Relaxed structures: La2Ru3Fe3Si4

A uniaxial stress strained La2Ru3Fe3Si4 along [010]. Positive strain is tensile. Indices refer to the conventional cell of the ordered crystal (P2/m). The atoms and the rest of the lattice relaxed, so that the only stress is the imposed one.

La2Ru3Fe3Si4 (P2/m), -0.5% uniaxial strain along [010], spin-polarized, relaxed in PBEsol (VASP):
{"group": "P2/m", "cell": {"a": 5.293, "b": 7.175, "c": 5.443, "beta": 117.2}, "sites": [["Fe", "1c", 0, 0, 0.5], ["Fe", "1g", 0.5, 0, 0.5], ["Fe", "1h", 0.5, 0.5, 0.5], ["La", "2i", 0, 0.2518, 0], ["Ru", "1d", 0.5, 0, 0], ["Ru", "1e", 0.5, 0.5, 0], ["Ru", "1f", 0, 0.5, 0.5], ["Si", "4o", 0.335, 0.2463, 0.6517]]}

La2Ru3Fe3Si4 (P2/m), -1% uniaxial strain along [010], spin-polarized, relaxed in PBEsol (VASP):
{"group": "P2/m", "cell": {"a": 5.307, "b": 7.139, "c": 5.451, "beta": 117.22}, "sites": [["Fe", "1c", 0, 0, 0.5], ["Fe", "1g", 0.5, 0, 0.5], ["Fe", "1h", 0.5, 0.5, 0.5], ["La", "2i", 0, 0.2518, 0], ["Ru", "1d", 0.5, 0, 0], ["Ru", "1e", 0.5, 0.5, 0], ["Ru", "1f", 0, 0.5, 0.5], ["Si", "4o", 0.3352, 0.2464, 0.652]]}

La2Ru3Fe3Si4 (P2/m), -1.5% uniaxial strain along [010], spin-polarized, relaxed in PBEsol (VASP):
{"group": "P2/m", "cell": {"a": 5.322, "b": 7.103, "c": 5.461, "beta": 117.25}, "sites": [["Fe", "1c", 0, 0, 0.5], ["Fe", "1g", 0.5, 0, 0.5], ["Fe", "1h", 0.5, 0.5, 0.5], ["La", "2i", 0, 0.2517, 0], ["Ru", "1d", 0.5, 0, 0], ["Ru", "1e", 0.5, 0.5, 0], ["Ru", "1f", 0, 0.5, 0.5], ["Si", "4o", 0.3356, 0.2464, 0.6524]]}

La2Ru3Fe3Si4 (P2/m), -1.5% uniaxial strain along [010], other dimensions held, spin-polarized, relaxed in PBEsol (VASP):
{"group": "P2/m", "cell": {"a": 5.28, "b": 7.103, "c": 5.435, "beta": 117.17}, "sites": [["Fe", "1c", 0, 0, 0.5], ["Fe", "1g", 0.5, 0, 0.5], ["Fe", "1h", 0.5, 0.5, 0.5], ["La", "2i", 0, 0.2515, 0], ["Ru", "1d", 0.5, 0, 0], ["Ru", "1e", 0.5, 0.5, 0], ["Ru", "1f", 0, 0.5, 0.5], ["Si", "4o", 0.3353, 0.2462, 0.6516]]}
